Relaxed structures: YTaO4

In YTaO4, every Y atom was replaced by Al, Sc, La or Lu. Each began in the structure of YTaO4, and the atoms and the lattice relaxed within its symmetry.

LaTaO4 (C2/c), relaxed in PBEsol:
{"group": "C2/c", "cell": {"a": 7.178, "b": 11.376, "c": 5.121, "beta": 129.04}, "sites": [["La", "4e", 0, 0.3666, 0.25], ["O", "8f", 0.1488, 0.2043, 0.6619], ["O", "8f", 0.2298, 0.0309, 0.2015], ["Ta", "4e", 0, 0.0952, 0.75]]}
